Computed properties of PtNiZn3 (C2/c)

The starting structure is a calculated one from the Alexandria database (agm005866415).

The geometry is from r2SCAN (our DFT code, 500 eV cutoff) under symmetry constraints. Single-point runs followed with the hybrid HSE12 (our DFT code). Values from PBEsol (our DFT code) and the machine-learned potential MACE-MPA-0 follow a separate relaxation.

Computing times, on virtual CPUs of a shared AMD EPYC server
Method | k-points | One run
r2SCAN (our DFT code) | 8×8×7 | 1.7 min on 2 CPUs
r2SCAN (VASP) | 8×8×7 | not given
PBEsol (our DFT code) | 8×8×7 | 2 min on 1 CPU
r2SCAN+rVV10 (our DFT code) | 8×8×7 | 81 s on 1 CPU
HSE06 (our DFT code) | 8×8×7 | 3.6 min on 12 CPUs
HSE12 (our DFT code) | 8×8×7 | 3.4 min on 12 CPUs
MACE-MPA-0 | n/a | under 1 s on 1 CPU
One run is the wall time to compute the 10-atom cell from scratch, at fixed geometry with those k-points, plus any analysis of its bands, orbitals and charges, which differs between methods.

The properties listed below are for a state with no moment on Ni. HSE12 tends to make a metal's bands too wide and its moments too large, so a GGA is often nearer to measurement. HSE12 is a refit of the screened hybrid HSE06, with more exact exchange. The density of states is a broadened average over interpolated bands, and can be 20% or more from the value at the Fermi level itself.

data_PtNiZn3
_symmetry_space_group_name_H-M 'C2/c'
_symmetry_Int_Tables_number 15
_cell_length_a 4.444
_cell_length_b 13.719
_cell_length_c 4.445
_cell_angle_alpha 90
_cell_angle_beta 104.31
_cell_angle_gamma 90
loop_
_atom_site_label
_atom_site_fract_x
_atom_site_fract_y
_atom_site_fract_z
Ni1 0 0.1469 0.75
Zn1 0 0.447 0.25
Zn2 0 0.2494 0.25
Zn3 0 0.0501 0.25
Pt1 0 0.6497 0.25

Property | r2SCAN | PBEsol | MACE-MPA-0 | HSE12
Formation energy (eV/atom) | −0.370 | −0.353 | −0.350 | n/a
Volume per atom (Å³) | 13.13 | 12.97 | 13.56 | n/a
Bulk modulus (GPa) | n/a | 166 | 137 | n/a
Density of states at E_F (states/eV per atom) | 0.28 | 0.30 | n/a | 0.22
Shear modulus (GPa) | n/a | 55 | 49 | n/a
Debye temperature from elasticity (K) | n/a | 312 | 297 | n/a
Highest phonon at Γ (cm⁻¹) | n/a | 239 | 216 | n/a

It has no band gap in r2SCAN. It has none in HSE06 or HSE12 either.

At 0 K, PBEsol finds no imaginary vibration at the zone centre.